Relaxed structures: Ba2AuAs

In Ba2AuAs, every Ba atom was replaced by Ca or Sr. Each began in the structure of Ba2AuAs, and the atoms and the lattice relaxed within its symmetry.

Ba2AuAs (R3m), relaxed in LDA (GPAW):
{"group": "R3m", "cell": {"a": 4.596, "c": 22.9}, "sites": [["As", "3a", 0, 0, 0.5923], ["Au", "3a", 0, 0, 0.429], ["Ba", "3a", 0, 0, 0.0028], ["Ba", "3a", 0, 0, 0.1837]]}

Ca2AuAs (R3m), relaxed in PBEsol (Quantum ESPRESSO):
{"group": "R3m", "cell": {"a": 4.269, "c": 20.576}, "sites": [["As", "3a", 0, 0, 0.4078], ["Au", "3a", 0, 0, 0.5712], ["Ca", "3a", 0, 0, 0.0019], ["Ca", "3a", 0, 0, 0.8113]]}

Ca2AuAs (R3m), relaxed in LDA (GPAW):
{"group": "R3m", "cell": {"a": 4.222, "c": 20.158}, "sites": [["As", "3a", 0, 0, 0.5922], ["Au", "3a", 0, 0, 0.4289], ["Ca", "3a", 0, 0, 0.1878], ["Ca", "3a", 0, 0, 0.999]]}

Sr2AuAs (R3m), relaxed in LDA (GPAW):
{"group": "R3m", "cell": {"a": 4.423, "c": 21.519}, "sites": [["As", "3a", 0, 0, 0.4078], ["Au", "3a", 0, 0, 0.571], ["Sr", "3a", 0, 0, 0.8136], ["Sr", "3a", 0, 0, 0.9996]]}

Ca2AuAs (R3m), held on the lattice of Ba2AuAs, relaxed in r2SCAN (VASP) (doubtful: two programs disagree under PBEsol):
{"group": "R3m", "cell": {"a": 4.711, "c": 23.833}, "sites": [["As", "3a", 0, 0, 0.5968], ["Au", "3a", 0, 0, 0.3996], ["Ca", "3a", 0, 0, 0.2143], ["Ca", "3a", 0, 0, 0.9973]]}

Ca2AuAs (R3m), held on the lattice of Ba2AuAs, relaxed in PBEsol (Quantum ESPRESSO) (doubtful: two programs disagree under PBEsol):
{"group": "R3m", "cell": {"a": 4.646, "c": 23.288}, "sites": [["As", "3a", 0, 0, 0.597], ["Au", "3a", 0, 0, 0.4019], ["Ca", "3a", 0, 0, 0.2112], ["Ca", "3a", 0, 0, 0.9978]]}

Ca2AuAs (R3m), held on the lattice of Ba2AuAs, relaxed in LDA (GPAW):
{"group": "R3m", "cell": {"a": 4.596, "c": 22.903}, "sites": [["As", "3a", 0, 0, 0.4026], ["Au", "3a", 0, 0, 0.5983], ["Ca", "3a", 0, 0, 0.0015], ["Ca", "3a", 0, 0, 0.7897]]}
